Trigonal Y3BiO6 from first principles

The starting structure is a calculated one from the Alexandria database (agm006022895).

We optimised the atoms and lattice with plane-wave r2SCAN in VASP, keeping the symmetry. We then ran the hybrid HSE06 (VASP) on the result. For comparison we relaxed it with PBEsol (VASP) and the machine-learned potential MACE-MPA-0.

Computing times, on virtual CPUs of a shared Intel Xeon server
Method | k-points | One run
r2SCAN (VASP) | 3×3×3 | 4.7 min on 2 CPUs
PBEsol (VASP) | 3×3×3 | 3.8 min on 1 CPU
r2SCAN+rVV10 (VASP) | 3×3×3 | 10 min on 1 CPU
M06-SX (VASP) | 2×2×2 | 6.1 min on 16 CPUs
HSE06 (VASP) | 3×3×3 | 28 min on 16 CPUs
MACE-MPA-0 | n/a | under 1 s on 1 CPU
One run is the wall time to compute the 20-atom cell from scratch, at fixed geometry with those k-points, plus any analysis of its bands, orbitals and charges, which differs between methods. Semilocal runs correct the energies, forces and stresses of HSE06 (VASP) for a coarse k-mesh, and a single run's time leaves them out.

Spin-orbit coupling is left out of the properties listed below, though the crystal holds Bi. The HSE06 k-mesh is coarse, which can put its gap about 0.05 eV off.

Property | Method and value
Band gap (eV) | r2SCAN gives 3.16, HSE06 gives 3.87, PBEsol gives 2.78
Formation energy (eV/atom) | r2SCAN gives −3.206, PBEsol gives −3.033, MACE-MPA-0 gives −3.064
Volume per atom (Å³) | r2SCAN gives 15.56, PBEsol gives 15.30, MACE-MPA-0 gives 16.02
Mean static permittivity | PBEsol gives 19.3
Bulk modulus (GPa) | r2SCAN gives 141, PBEsol gives 140, MACE-MPA-0 gives 124
Harmonic-mean electron mass (m_e) | r2SCAN gives 2.843, PBEsol gives 2.705
Mean electronic permittivity | PBEsol gives 4.74

In r2SCAN the gap is nearly direct; the valence edge is mainly O p and Bi s; the conduction edge is mainly Bi p and O p.

At 0 K, PBEsol finds no imaginary vibration at the zone centre.

{"space_group": "R-3 (No. 148, hexagonal axes)", "abc_angstrom": [9.689, 9.689, 11.486], "angles": [90, 90, 120], "sites": [["O", "18f", 0.108, 0.4642, 0.0682], ["O", "18f", 0.1893, 0.1613, 0.1379], ["Y", "18f", 0.0384, 0.2647, 0.2102], ["Bi", "3a", 0, 0, 0], ["Bi", "3b", 0, 0, 0.5]]}

Y has 6 O at 2.22 to 2.40 Å; Bi has 6 O at 2.33 to 2.37 Å.